Relaxed structures: Pb4Sn3S6Se

Hydrostatic pressure was applied to Pb4Sn3S6Se. The atoms and the lattice relaxed at each pressure.

Pb4Sn3S6Se (Cm), relaxed in PBEsol (VASP):
{"group": "Cm", "cell": {"a": 13.763, "b": 4.144, "c": 12.442, "beta": 95.89}, "sites": [["Pb", "2a", 0.0872, 0.5, 0.2851], ["Pb", "2a", 0.2286, 0.5, 0.8589], ["Pb", "2a", 0.2979, 0, 0.1395], ["Pb", "2a", 0.3749, 0.5, 0.4229], ["S", "2a", 0.0184, 0.5, 0.5013], ["S", "2a", 0.0883, 0, 0.7776], ["S", "2a", 0.1533, 0.5, 0.0678], ["S", "2a", 0.2309, 0, 0.3539], ["S", "2a", 0.3787, 0, 0.923], ["S", "2a", 0.4457, 0.5, 0.2013], ["Se", "2a", 0.3033, 0.5, 0.639], ["Sn", "2a", 0.0132, 0, 0.9985], ["Sn", "2a", 0.1536, 0, 0.5711], ["Sn", "2a", 0.4479, 0, 0.7158]]}

Pb4Sn3S6Se (Cm), relaxed in N12 (VASP):
{"group": "Cm", "cell": {"a": 13.982, "b": 4.167, "c": 12.585, "beta": 96.93}, "sites": [["Pb", "2a", 0.0876, 0.5, 0.2876], ["Pb", "2a", 0.2239, 0.5, 0.8601], ["Pb", "2a", 0.2947, 0, 0.1415], ["Pb", "2a", 0.3721, 0.5, 0.4279], ["S", "2a", 0.0217, 0.5, 0.4957], ["S", "2a", 0.094, 0, 0.7717], ["S", "2a", 0.1569, 0.5, 0.0655], ["S", "2a", 0.2365, 0, 0.3448], ["S", "2a", 0.3817, 0, 0.9184], ["S", "2a", 0.4505, 0.5, 0.1977], ["Se", "2a", 0.3064, 0.5, 0.6391], ["Sn", "2a", 0.0097, 0, 0.0053], ["Sn", "2a", 0.1461, 0, 0.5773], ["Sn", "2a", 0.4401, 0, 0.7229]]}

Pb4Sn3S6Se (Cm), at 1 GPa, relaxed in PBEsol (VASP):
{"group": "Cm", "cell": {"a": 13.682, "b": 4.122, "c": 12.366, "beta": 95.83}, "sites": [["Pb", "2a", 0.0869, 0.5, 0.2843], ["Pb", "2a", 0.2292, 0.5, 0.8584], ["Pb", "2a", 0.2983, 0, 0.1387], ["Pb", "2a", 0.3755, 0.5, 0.4219], ["S", "2a", 0.018, 0.5, 0.5025], ["S", "2a", 0.0874, 0, 0.7792], ["S", "2a", 0.1527, 0.5, 0.0683], ["S", "2a", 0.23, 0, 0.356], ["S", "2a", 0.3782, 0, 0.9242], ["S", "2a", 0.4451, 0.5, 0.202], ["Se", "2a", 0.303, 0.5, 0.6392], ["Sn", "2a", 0.0138, 0, 0.9968], ["Sn", "2a", 0.1549, 0, 0.5696], ["Sn", "2a", 0.4489, 0, 0.7147]]}

Pb4Sn3S6Se (Cm), at 1 GPa, relaxed in N12 (VASP):
{"group": "Cm", "cell": {"a": 13.824, "b": 4.144, "c": 12.503, "beta": 96.47}, "sites": [["Pb", "2a", 0.0883, 0.5, 0.2879], ["Pb", "2a", 0.2259, 0.5, 0.8603], ["Pb", "2a", 0.2965, 0, 0.1413], ["Pb", "2a", 0.3736, 0.5, 0.4272], ["S", "2a", 0.0202, 0.5, 0.4969], ["S", "2a", 0.0918, 0, 0.7723], ["S", "2a", 0.1548, 0.5, 0.0658], ["S", "2a", 0.2346, 0, 0.3462], ["S", "2a", 0.3803, 0, 0.9185], ["S", "2a", 0.4485, 0.5, 0.1979], ["Se", "2a", 0.3048, 0.5, 0.6386], ["Sn", "2a", 0.0115, 0, 0.0043], ["Sn", "2a", 0.1486, 0, 0.5767], ["Sn", "2a", 0.4427, 0, 0.7216]]}

Pb4Sn3S6Se (Cm), at 1 GPa, relaxed in r2SCAN (VASP):
{"group": "Cm", "cell": {"a": 13.916, "b": 4.174, "c": 12.581, "beta": 96.41}, "sites": [["Pb", "2a", 0.0883, 0.5, 0.2878], ["Pb", "2a", 0.2263, 0.5, 0.8603], ["Pb", "2a", 0.2965, 0, 0.1407], ["Pb", "2a", 0.3735, 0.5, 0.427], ["S", "2a", 0.0196, 0.5, 0.4983], ["S", "2a", 0.0918, 0, 0.7719], ["S", "2a", 0.1542, 0.5, 0.0668], ["S", "2a", 0.2344, 0, 0.3466], ["S", "2a", 0.3799, 0, 0.9192], ["S", "2a", 0.4482, 0.5, 0.1979], ["Se", "2a", 0.3048, 0.5, 0.6391], ["Sn", "2a", 0.0115, 0, 0.0037], ["Sn", "2a", 0.1493, 0, 0.5759], ["Sn", "2a", 0.4436, 0, 0.7205]]}

Pb4Sn3S6Se (Cm), at 2 GPa, relaxed in PBEsol (VASP):
{"group": "Cm", "cell": {"a": 13.61, "b": 4.101, "c": 12.302, "beta": 95.81}, "sites": [["Pb", "2a", 0.0868, 0.5, 0.2843], ["Pb", "2a", 0.2295, 0.5, 0.8584], ["Pb", "2a", 0.2983, 0, 0.1385], ["Pb", "2a", 0.3759, 0.5, 0.4214], ["S", "2a", 0.0179, 0.5, 0.5029], ["S", "2a", 0.0871, 0, 0.7798], ["S", "2a", 0.1523, 0.5, 0.0684], ["S", "2a", 0.2297, 0, 0.3567], ["S", "2a", 0.3781, 0, 0.9245], ["S", "2a", 0.4448, 0.5, 0.202], ["Se", "2a", 0.3029, 0.5, 0.6393], ["Sn", "2a", 0.0141, 0, 0.9961], ["Sn", "2a", 0.1554, 0, 0.5692], ["Sn", "2a", 0.4492, 0, 0.7144]]}

Pb4Sn3S6Se (Cm), at 2 GPa, relaxed in N12 (VASP):
{"group": "Cm", "cell": {"a": 13.715, "b": 4.121, "c": 12.406, "beta": 96.21}, "sites": [["Pb", "2a", 0.0881, 0.5, 0.2873], ["Pb", "2a", 0.2272, 0.5, 0.8601], ["Pb", "2a", 0.297, 0, 0.1406], ["Pb", "2a", 0.3742, 0.5, 0.4258], ["S", "2a", 0.0194, 0.5, 0.499], ["S", "2a", 0.0906, 0, 0.7735], ["S", "2a", 0.1537, 0.5, 0.0667], ["S", "2a", 0.2332, 0, 0.3485], ["S", "2a", 0.3797, 0, 0.9199], ["S", "2a", 0.4473, 0.5, 0.1983], ["Se", "2a", 0.3042, 0.5, 0.6386], ["Sn", "2a", 0.012, 0, 0.0024], ["Sn", "2a", 0.1505, 0, 0.5753], ["Sn", "2a", 0.445, 0, 0.7195]]}

Pb4Sn3S6Se (Cm), at 2 GPa, relaxed in r2SCAN (VASP):
{"group": "Cm", "cell": {"a": 13.81, "b": 4.152, "c": 12.493, "beta": 96.18}, "sites": [["Pb", "2a", 0.088, 0.5, 0.2874], ["Pb", "2a", 0.2275, 0.5, 0.8601], ["Pb", "2a", 0.297, 0, 0.1402], ["Pb", "2a", 0.3742, 0.5, 0.4256], ["S", "2a", 0.0189, 0.5, 0.4999], ["S", "2a", 0.0906, 0, 0.7731], ["S", "2a", 0.1532, 0.5, 0.0674], ["S", "2a", 0.2331, 0, 0.3487], ["S", "2a", 0.3793, 0, 0.9203], ["S", "2a", 0.4472, 0.5, 0.1985], ["Se", "2a", 0.3041, 0.5, 0.6389], ["Sn", "2a", 0.0122, 0, 0.002], ["Sn", "2a", 0.1512, 0, 0.5746], ["Sn", "2a", 0.4455, 0, 0.7188]]}

Pb4Sn3S6Se (Cm), at 4 GPa, relaxed in PBEsol (VASP):
{"group": "Cm", "cell": {"a": 13.486, "b": 4.063, "c": 12.187, "beta": 95.8}, "sites": [["Pb", "2a", 0.0863, 0.5, 0.2844], ["Pb", "2a", 0.2297, 0.5, 0.8585], ["Pb", "2a", 0.2979, 0, 0.1384], ["Pb", "2a", 0.3764, 0.5, 0.4208], ["S", "2a", 0.018, 0.5, 0.5035], ["S", "2a", 0.087, 0, 0.7801], ["S", "2a", 0.1517, 0.5, 0.0686], ["S", "2a", 0.2295, 0, 0.3574], ["S", "2a", 0.3781, 0, 0.9247], ["S", "2a", 0.4446, 0.5, 0.2015], ["Se", "2a", 0.3031, 0.5, 0.6393], ["Sn", "2a", 0.0144, 0, 0.9952], ["Sn", "2a", 0.156, 0, 0.5689], ["Sn", "2a", 0.4494, 0, 0.7143]]}

Pb4Sn3S6Se (Cm), at 4 GPa, relaxed in N12 (VASP):
{"group": "Cm", "cell": {"a": 13.546, "b": 4.078, "c": 12.246, "beta": 95.94}, "sites": [["Pb", "2a", 0.0873, 0.5, 0.286], ["Pb", "2a", 0.2285, 0.5, 0.8592], ["Pb", "2a", 0.2975, 0, 0.1393], ["Pb", "2a", 0.3751, 0.5, 0.4232], ["S", "2a", 0.0187, 0.5, 0.502], ["S", "2a", 0.0886, 0, 0.7761], ["S", "2a", 0.1525, 0.5, 0.068], ["S", "2a", 0.2313, 0, 0.353], ["S", "2a", 0.3789, 0, 0.9225], ["S", "2a", 0.4459, 0.5, 0.1998], ["Se", "2a", 0.3036, 0.5, 0.6389], ["Sn", "2a", 0.0128, 0, 0.999], ["Sn", "2a", 0.1535, 0, 0.5722], ["Sn", "2a", 0.4477, 0, 0.7163]]}

Pb4Sn3S6Se (Cm), at 4 GPa, relaxed in r2SCAN (VASP):
{"group": "Cm", "cell": {"a": 13.645, "b": 4.109, "c": 12.336, "beta": 95.92}, "sites": [["Pb", "2a", 0.087, 0.5, 0.2859], ["Pb", "2a", 0.2286, 0.5, 0.8592], ["Pb", "2a", 0.2974, 0, 0.1391], ["Pb", "2a", 0.3752, 0.5, 0.423], ["S", "2a", 0.0185, 0.5, 0.5027], ["S", "2a", 0.0887, 0, 0.7761], ["S", "2a", 0.1522, 0.5, 0.0683], ["S", "2a", 0.2311, 0, 0.3536], ["S", "2a", 0.3786, 0, 0.923], ["S", "2a", 0.4459, 0.5, 0.1997], ["Se", "2a", 0.3036, 0.5, 0.639], ["Sn", "2a", 0.0129, 0, 0.9985], ["Sn", "2a", 0.1541, 0, 0.5716], ["Sn", "2a", 0.4481, 0, 0.7159]]}
